Relaxed structures: PtPd3Ge2Si2

The amount of Pb in PtPd3Ge2Si2 was varied, by putting it in place of one Ge atom (site 1 of 2) in cells of 32 and 16 atoms. In each cell the atoms and the lattice relaxed.

PtPd3Ge2Si2 (Pm), relaxed in LDA (VASP):
{"group": "Pm", "cell": {"a": 5.586, "b": 3.554, "c": 6.06, "beta": 90.21}, "sites": [["Ge", "1b", 0.3214, 0.5, 0.9178], ["Ge", "1b", 0.8173, 0.5, 0.5837], ["Pd", "1a", 0.0027, 0, 0.8116], ["Pd", "1a", 0.5009, 0, 0.6854], ["Pd", "1b", 0.4939, 0.5, 0.3082], ["Pt", "1b", 0.9948, 0.5, 0.1933], ["Si", "1a", 0.1814, 0, 0.4171], ["Si", "1a", 0.6877, 0, 0.0829]]}

PtPd3Ge2Si2 (Pm), relaxed in LAK (VASP):
{"group": "Pm", "cell": {"a": 5.74, "b": 3.57, "c": 6.327, "beta": 90.23}, "sites": [["Ge", "1b", 0.3254, 0.5, 0.9299], ["Ge", "1b", 0.8207, 0.5, 0.5736], ["Pd", "1a", 0.4926, 0, 0.6865], ["Pd", "1a", 0.9964, 0, 0.8086], ["Pd", "1b", 0.4988, 0.5, 0.3056], ["Pt", "1b", 0.9997, 0.5, 0.1971], ["Si", "1a", 0.1754, 0, 0.4205], ["Si", "1a", 0.691, 0, 0.0781]]}

Pb substituting for Ge (site 1 of 2) in PtPd3Ge2Si2 (Pm), 12.5% Pb, relaxed in LDA (VASP):
32
Lattice="-5.6449 0 -6.1116 5.6636 0 -6.1286 5.6543 -7.1017 -0.0085" pbc="T T T"
Pd 2.841 -5.326 -10.388
Pd 2.816 -1.755 -10.356
Si 1.114 -3.552 -9.717
Si 1.005 -0.013 -9.699
Ge 4.62 -5.326 -8.681
Ge -1.029 -1.782 -8.674
Ge 4.626 -1.769 -8.682
Pd 2.85 -3.548 -8.048
Pd 2.755 -0.092 -8.043
Pd -2.805 -0.003 -8.04
Pd 5.657 -3.544 -7.298
Pd 0.003 -0.007 -7.289
Pd 0.078 -3.418 -7.193
Ge 1.775 -5.326 -6.658
Ge 7.5 -5.326 -6.682
Ge -3.809 -1.768 -6.555
Ge 1.846 -1.783 -6.563
Si 3.916 -7.063 -5.625
Si 3.916 -3.59 -5.625
Si -1.737 -3.519 -5.61
Si 3.917 -0.032 -5.618
Pt 5.712 -5.326 -5.019
Pt -0.05 -5.326 -4.941
Pt 5.634 -1.826 -4.915
Pt -0.02 -1.725 -4.906
Pd 2.7 -5.326 -4.331
Pd 2.807 -1.796 -4.236
Si 0.996 -3.538 -3.579
Si 1.105 0.001 -3.597
Pb 4.606 -5.326 -2.505
Pd 2.746 -3.459 -1.923
Pd 0.069 -0.133 -1.073

Pb substituting for Ge (site 1 of 2) in PtPd3Ge2Si2 (Pm), 25% Pb, relaxed in LDA (VASP):
16
Lattice="-5.6911 3.5758 0.0114 5.6911 3.5758 -0.0114 0.0125 -3.5758 -6.1651" pbc="T T T"
Si 3.967 -0.06 -5.658
Si -1.724 0.06 -5.647
Pt -0.061 -1.788 -4.96
Pt 0.085 1.788 -4.985
Pd -2.972 1.788 -4.347
Pd 2.874 1.788 -4.322
Si 1.076 -0.007 -3.634
Si 1.076 3.583 -3.634
Ge 4.64 1.788 -2.601
Pb -1.079 1.788 -2.489
Pd 2.774 3.442 -1.935
Pd -2.917 3.71 -1.923
Pd 0.056 -0.156 -1.1
Pd 0.056 3.732 -1.1
Ge 1.707 1.788 -0.491
Ge 1.926 5.364 -0.519

Pb substituting for Ge (site 1 of 2) in PtPd3Ge2Si2 (Pm), 25% Pb, relaxed in LAK (VASP):
16
Lattice="-5.8786 3.5968 0.0178 5.8786 3.5968 -0.0178 0.0192 -3.5968 -6.473" pbc="T T T"
Si 4.133 -0.059 -5.955
Si -1.746 0.059 -5.937
Pt -0.006 -1.798 -5.186
Pt 0.166 1.798 -5.181
Pd -3.024 1.798 -4.61
Pd 3.043 1.798 -4.581
Si 1.091 -0.012 -3.819
Si 1.091 3.609 -3.819
Ge 4.832 1.798 -2.798
Pb -1.116 1.798 -2.632
Pd 2.781 3.439 -2.053
Pd -3.098 3.755 -2.035
Pd 0.002 -0.198 -1.129
Pd 0.002 3.795 -1.129
Ge 1.768 1.798 -0.46
Ge 1.992 5.395 -0.495
